Relaxed structures: TiNiGa

In TiNiGa, every Ti atom was replaced by Zr or Hf. Each began in the structure of TiNiGa, and the atoms and the lattice relaxed within its symmetry.

TiNiGa (P-62m), relaxed in optB88-vdW (VASP):
{"group": "P-62m", "cell": {"a": 6.757, "c": 3.157}, "sites": [["Ga", "3f", 0, 0.2726, 0], ["Ni", "1b", 0, 0, 0.5], ["Ni", "2c", "1/3", "2/3", 0], ["Ti", "3g", 0, 0.6058, 0.5]]}

ZrNiGa (P-62m), relaxed in optB88-vdW (VASP):
{"group": "P-62m", "cell": {"a": 6.879, "c": 3.461}, "sites": [["Ga", "3f", 0, 0.26, 0], ["Ni", "1b", 0, 0, 0.5], ["Ni", "2c", "1/3", "2/3", 0], ["Zr", "3g", 0, 0.5972, 0.5]]}

HfNiGa (P-62m), relaxed in optB88-vdW (VASP):
{"group": "P-62m", "cell": {"a": 6.85, "c": 3.406}, "sites": [["Ga", "3f", 0, 0.2617, 0], ["Hf", "3g", 0, 0.5984, 0.5], ["Ni", "1b", 0, 0, 0.5], ["Ni", "2c", "1/3", "2/3", 0]]}

ZrNiGa (P-62m), held on the lattice of TiNiGa, relaxed in r2SCAN (VASP):
{"group": "P-62m", "cell": {"a": 6.702, "c": 3.157}, "sites": [["Ga", "3f", 0, 0.2619, 0], ["Ni", "1b", 0, 0, 0.5], ["Ni", "2c", "1/3", "2/3", 0], ["Zr", "3g", 0, 0.6, 0.5]]}

ZrNiGa (P-62m), held on the lattice of TiNiGa, relaxed in PBEsol (GPAW):
{"group": "P-62m", "cell": {"a": 6.724, "c": 3.102}, "sites": [["Ga", "3f", 0, 0.2648, 0], ["Ni", "1b", 0, 0, 0.5], ["Ni", "2c", "1/3", "2/3", 0], ["Zr", "3g", 0, 0.6025, 0.5]]}

ZrNiGa (P-62m), held on the lattice of TiNiGa, relaxed in optB88-vdW (VASP):
{"group": "P-62m", "cell": {"a": 6.757, "c": 3.158}, "sites": [["Ga", "3f", 0, 0.2639, 0], ["Ni", "1b", 0, 0, 0.5], ["Ni", "2c", "1/3", "2/3", 0], ["Zr", "3g", 0, 0.6016, 0.5]]}
